Relaxed structures: LaIr2Ga2

In LaIr2Ga2, every Ir atom was replaced by Cu or Pt. Each began in the structure of LaIr2Ga2, and the atoms and the lattice relaxed within its symmetry.

LaIr2Ga2 (P4/nmm), relaxed in HSEsol:
{"group": "P4/nmm", "origin": 2, "cell": {"a": 4.274, "c": 10.082}, "sites": [["Ga", "2b", 0.25, 0.75, 0.5], ["Ga", "2c", 0.25, 0.25, 0.1235], ["Ir", "2a", 0.25, 0.75, 0], ["Ir", "2c", 0.25, 0.25, 0.3704], ["La", "2c", 0.25, 0.25, 0.7608]]}

LaCu2Ga2 (P4/nmm), relaxed in HSEsol:
{"group": "P4/nmm", "origin": 2, "cell": {"a": 4.261, "c": 9.939}, "sites": [["Cu", "2a", 0.25, 0.75, 0], ["Cu", "2c", 0.25, 0.25, 0.37], ["Ga", "2b", 0.25, 0.75, 0.5], ["Ga", "2c", 0.25, 0.25, 0.1241], ["La", "2c", 0.25, 0.25, 0.7539]]}

LaPt2Ga2 (P4/nmm), unstable to distortion according to a learned potential, relaxed in r2SCAN:
{"group": "P4/nmm", "origin": 2, "cell": {"a": 4.33, "c": 10.404}, "sites": [["Ga", "2b", 0.25, 0.75, 0.5], ["Ga", "2c", 0.25, 0.25, 0.1276], ["La", "2c", 0.25, 0.25, 0.7459], ["Pt", "2a", 0.25, 0.75, 0], ["Pt", "2c", 0.25, 0.25, 0.3681]]}

LaPt2Ga2 (P4/nmm), unstable to distortion according to a learned potential, relaxed in PBEsol:
{"group": "P4/nmm", "origin": 2, "cell": {"a": 4.257, "c": 10.509}, "sites": [["Ga", "2b", 0.25, 0.75, 0.5], ["Ga", "2c", 0.25, 0.25, 0.1302], ["La", "2c", 0.25, 0.25, 0.7446], ["Pt", "2a", 0.25, 0.75, 0], ["Pt", "2c", 0.25, 0.25, 0.3664]]}

LaPt2Ga2 (P4/nmm), unstable to distortion according to a learned potential, relaxed in HSE06:
{"group": "P4/nmm", "origin": 2, "cell": {"a": 4.263, "c": 10.686}, "sites": [["Ga", "2b", 0.25, 0.75, 0.5], ["Ga", "2c", 0.25, 0.25, 0.131], ["La", "2c", 0.25, 0.25, 0.7417], ["Pt", "2a", 0.25, 0.75, 0], ["Pt", "2c", 0.25, 0.25, 0.3658]]}

LaPt2Ga2 (P4/nmm), unstable to distortion according to a learned potential, relaxed in HSEsol:
{"group": "P4/nmm", "origin": 2, "cell": {"a": 4.217, "c": 10.625}, "sites": [["Ga", "2b", 0.25, 0.75, 0.5], ["Ga", "2c", 0.25, 0.25, 0.1318], ["La", "2c", 0.25, 0.25, 0.7416], ["Pt", "2a", 0.25, 0.75, 0], ["Pt", "2c", 0.25, 0.25, 0.3659]]}

LaCu2Ga2 (P4/nmm), held on the lattice of LaIr2Ga2, relaxed in r2SCAN:
{"group": "P4/nmm", "origin": 2, "cell": {"a": 4.313, "c": 10.173}, "sites": [["Cu", "2a", 0.25, 0.75, 0], ["Cu", "2c", 0.25, 0.25, 0.3702], ["Ga", "2b", 0.25, 0.75, 0.5], ["Ga", "2c", 0.25, 0.25, 0.1235], ["La", "2c", 0.25, 0.25, 0.7537]]}

LaCu2Ga2 (P4/nmm), held on the lattice of LaIr2Ga2, relaxed in PBEsol:
{"group": "P4/nmm", "origin": 2, "cell": {"a": 4.274, "c": 10.156}, "sites": [["Cu", "2a", 0.25, 0.75, 0], ["Cu", "2c", 0.25, 0.25, 0.3691], ["Ga", "2b", 0.25, 0.75, 0.5], ["Ga", "2c", 0.25, 0.25, 0.1247], ["La", "2c", 0.25, 0.25, 0.7539]]}

LaCu2Ga2 (P4/nmm), held on the lattice of LaIr2Ga2, relaxed in HSEsol:
{"group": "P4/nmm", "origin": 2, "cell": {"a": 4.274, "c": 10.084}, "sites": [["Cu", "2a", 0.25, 0.75, 0], ["Cu", "2c", 0.25, 0.25, 0.3694], ["Ga", "2b", 0.25, 0.75, 0.5], ["Ga", "2c", 0.25, 0.25, 0.1237], ["La", "2c", 0.25, 0.25, 0.7541]]}
